Relaxed structures: NbCo2

In NbCo2, one Co atom in 16 was replaced by Pt or Au. All runs used one cell of 24 atoms, in which the atoms and the lattice relaxed.

Pt substituting for Co in NbCo2 (Fd-3m), 1 in 16, relaxed in PBEsol (VASP):
{"group": "R-3m", "cell": {"a": 9.422, "c": 11.654}, "sites": [["Co", "9e", 0, 0.5, 0], ["Co", "18g", 0, 0.2504, 0.5], ["Co", "18h", 0.0838, 0.1676, 0.1737], ["Nb", "6c", 0, 0, 0.3781], ["Nb", "18h", 0.0059, 0.503, 0.3758], ["Pt", "3a", 0, 0, 0]]}

Au substituting for Co in NbCo2 (Fd-3m), 1 in 16, relaxed in PBEsol (VASP):
{"group": "R-3m", "cell": {"a": 9.449, "c": 11.661}, "sites": [["Au", "3a", 0, 0, 0], ["Co", "9e", 0, 0.5, 0], ["Co", "18g", 0, 0.251, 0.5], ["Co", "18h", 0.0838, 0.1677, 0.1758], ["Nb", "6c", 0, 0, 0.3793], ["Nb", "18h", 0.0093, 0.5046, 0.3756]]}
